Relaxed structures: GeSb2Se2Te2

Sheets with different numbers of (0001) layers were taken from layered GeSb2Se2Te2, stacked as in the bulk. Each sheet stands free in vacuum, and its atoms and in-plane lattice relaxed.

GeSb2Se2Te2 (R3m), relaxed in LDA (CP2K):
{"group": "R3m", "cell": {"a": 4.103, "c": 38.986}, "sites": [["Ge", "3a", 0, 0, 0.4244], ["Sb", "3a", 0, 0, 0.003], ["Sb", "3a", 0, 0, 0.5775], ["Se", "3a", 0, 0, 0.2917], ["Se", "3a", 0, 0, 0.7091], ["Te", "3a", 0, 0, 0.1285], ["Te", "3a", 0, 0, 0.8658]]}

A sheet of GeSb2Se2Te2 (R3m), 1 layer, relaxed in rev-vdW-DF2 (Quantum ESPRESSO):
7
Lattice="4.125 0 0 -2.0625 3.5724 0 0 0 23.493" pbc="T T F"
Te 0 0 6.429
Ge 0 2.382 7.905
Se 2.063 1.191 10.015
Sb 0 0 11.558
Se 0 2.382 13.404
Sb 2.063 1.191 15.259
Te 0 0 17.047

A sheet of GeSb2Se2Te2 (R3m), 1 layer, relaxed in LDA (CP2K):
7
Lattice="4.0631 0 0 -2.0315 3.5187 0 0 0 23.493" pbc="T T F"
Te 0 0 6.59
Ge 0 2.346 8.052
Se 2.032 1.173 9.999
Sb 0 0 11.537
Se 0 2.346 13.344
Sb 2.032 1.173 15.161
Te 0 0 16.934
